Crystal record: Al3GaSb3P (R3m)

This crystal was modelled from GaP (F-43m) by replacing 75% of the P by Sb in an ordered pattern, then replacing 75% of the Ga by Al in an ordered pattern.

We optimised the atoms and lattice with plane-wave r2SCAN in our DFT code, keeping the symmetry. For comparison we relaxed it with the hybrid HSE06 (VASP) and PBEsol (our DFT code).

Computing times, on virtual CPUs of a shared AMD EPYC server
Method | k-points | One run
r2SCAN (our DFT code) | 6×6×6 | 62 s on 1 CPU
r2SCAN (VASP) | 6×6×6 | not given
PBEsol (our DFT code) | 6×6×6 | 43 s on 1 CPU
TASK (VASP) | 6×6×6 | not given
HSE06 (VASP) | 3×3×3 | not given
One run is the wall time to compute the 8-atom cell from scratch, at fixed geometry with those k-points, plus any analysis of its bands, orbitals and charges, which differs between methods. Semilocal runs correct the energies, forces and stresses of HSE06 (VASP) for a coarse k-mesh, and a single run's time leaves them out.

Spin-orbit coupling is left out of the properties listed below, though the crystal holds Sb. The formation energy's elemental references include orthorhombic P. The hardness isn't simulated, but is estimated as 0.151 times the shear modulus, by Teter's empirical rule. In tests on known covalent crystals, that was typically within 20% of the measured hardness, and at times 50% off. It leaves out the hardening of real samples by alloying, dopants and other defects. The HSE06 k-mesh is coarse, which can put its gap about 0.05 eV off.

data_Al3GaSb3P
_symmetry_space_group_name_H-M 'R3m'
_symmetry_Int_Tables_number 160
_cell_length_a 8.473
_cell_length_b 8.473
_cell_length_c 10.369
_cell_angle_alpha 90
_cell_angle_beta 90
_cell_angle_gamma 120
loop_
_atom_site_label
_atom_site_fract_x
_atom_site_fract_y
_atom_site_fract_z
Sb1 0.5007 0.0014 0.2489
P1 0 0 0.2516
Al1 0.3123 0.1562 0.1708
Ga1 0 0 0.4891

At 0 K, r2SCAN finds no imaginary vibration at the zone centre.

Property | r2SCAN | HSE06 | PBEsol
Band gap (eV) | 0.70 | 1.03 | 0.37
Formation energy (eV/atom) | −0.315 | −0.321 | −0.177
Volume per atom (Å³) | 26.86 | 26.80 | 26.61
Bulk modulus (GPa) | n/a | n/a | 59
Vickers hardness estimate (GPa) | n/a | n/a | 4.9
Harmonic-mean electron mass (m_e) | 0.152 | 0.159 | 0.135

In r2SCAN the gap is indirect; the valence edge is mainly Sb p.